Tetragonal Sr2RuSe4 from first principles

Sr2RuSe4 was built from Sr2RuO4 (I4/mmm) by replacing O by Se.

How was it computed?
VASP relaxed the cell in r2SCAN, with PBE PAW potentials (Se, Sr_sv, Ru_pv), a 520 eV cutoff, Gaussian smearing of 0.1 eV. That geometry also served for the hybrid HSEsol (VASP). A copy was also relaxed with PBEsol (VASP) and the machine-learned potential MACE-MPA-0.

Computing times, on virtual CPUs of a shared Intel Xeon server
Method | k-points | One run
r2SCAN (VASP) | 8×8×8 | not given
r2SCAN (GPAW) | 8×8×8 | 16 min on 8 CPUs
PBEsol (VASP) | 8×8×8 | not given
SCAN (VASP) | 8×8×8 | not given
OFR2 (VASP) | 8×8×8 | not given
HSEsol (VASP) | 8×8×8 | not given
MACE-MPA-0 | n/a | under 1 s on 1 CPU
One run is the wall time to compute the 7-atom cell from scratch, at fixed geometry with those k-points, plus any analysis of its bands, orbitals and charges, which differs between methods. HSEsol (VASP) takes its exact exchange from every second k-point along each axis.

A machine-learned potential finds that this structure, once disturbed, distorts and gains at least 78 meV per atom. HSEsol tends to make a metal's bands too wide and its moments too large, so a GGA is often nearer to measurement. HSEsol is HSE06's screened hybrid on PBEsol in place of PBE. The density of states is a broadened average over interpolated bands, and can be 20% or more from the value at the Fermi level itself.

Where are the atoms?
{"space_group": "I4/mmm (No. 139)", "abc_angstrom": [4.776, 4.776, 16.182], "angles": [90, 90, 90], "sites": [["Se", "4c", 0, 0.5, 0], ["Se", "4e", 0, 0, 0.1645], ["Sr", "4e", 0, 0, 0.3536], ["Ru", "2a", 0, 0, 0]]}

What does the calculation predict?
Method | Formation energy (eV/atom) | Volume per atom (Å³) | Bulk modulus (GPa) | Density of states at E_F (states/eV per atom)
r2SCAN | −1.167 | 26.37 | n/a | 0.76
HSEsol | n/a | n/a | n/a | 0.34
PBEsol | −0.986 | 25.54 | n/a | 0.81
MACE-MPA-0 | −1.027 | 26.86 | 50 | n/a

It has no band gap in r2SCAN, and the states at the Fermi level are mainly Ru d and Se p. It has none in HSEsol either. The hybrid HSE06 in the program VASP has no result, as it failed a test of convergence.

What is known of its stability?
At 0 K, MACE-MPA-0 finds it unstable, with imaginary vibration at the zone centre (down to 90i cm⁻¹).